Computed properties of CaHg4S3Te2 (R3m)

This crystal was derived from MgZn4S3Te2 (R3m; itself made from ZnS by substitution) by replacing Zn by Hg, then replacing Mg by Ca.

r2SCAN: meta-GGA DFT, gave the structure
PBEsol: plane-wave DFT, relaxed for itself
PET-MAD-S 1.6: machine-learned potential, relaxed for itself

Computing times, on virtual CPUs of a shared AMD EPYC server
Method | k-points | One run
r2SCAN | 7×7×7 | 3.2 min on 1 CPU
PBEsol | 7×7×7 | 1.7 min on 1 CPU
r2SCAN+rVV10 | 7×7×7 | 81 s on 8 CPUs
HSE06 | 4×4×4 | 74 s on 4 CPUs
PET-MAD-S 1.6 | n/a | under 1 s on 1 CPU
One run is the wall time to compute the 10-atom cell from scratch, at fixed geometry with those k-points, plus any analysis of its bands, orbitals and charges, which differs between methods. Semilocal runs correct the energies, forces and stresses of HSE06 for a coarse k-mesh, and a single run's time leaves them out.

A machine-learned potential finds that this structure, once disturbed, distorts and gains at least 26 meV per atom. The formation energy's elemental references include the S8 molecule.

The crystal is trigonal (R3m). Its primitive cell in JSON:
{"lattice_angstrom": [[-4.3831, 0.0, 0.0], [2.1916, -3.7959, 0.0], [2.1916, 1.2653, 18.5226]], "species": ["Ca", "S", "S", "S", "Hg", "Hg", "Hg", "Hg", "Te", "Te"], "fractional": [[0.7346, 0.8673, 0.6019], [0.6485, 0.3243, 0.9728], [0.5523, 0.7762, 0.3285], [0.1004, 0.0502, 0.1506], [0.5572, 0.2786, 0.8357], [0.912, 0.456, 0.368], [0.4597, 0.7298, 0.1895], [0.0079, 0.0039, 0.0118], [0.8466, 0.9233, 0.77], [0.0141, 0.507, 0.5211]]}

Property | Method and value
Formation energy (eV/atom) | r2SCAN gives −0.426, PBEsol gives −0.347, PET-MAD-S 1.6 gives −0.436
Volume per atom (Å³) | r2SCAN gives 30.82, PBEsol gives 29.87, PET-MAD-S 1.6 gives 30.93
Bulk modulus (GPa) | PET-MAD-S 1.6 gives 41
Highest TO phonon at Γ (cm⁻¹) | r2SCAN gives 272, PBEsol gives 273, PET-MAD-S 1.6 gives 268

It has no band gap in r2SCAN. It has none in HSE06 either.

At 0 K, r2SCAN finds a vibration that is very soft or unstable.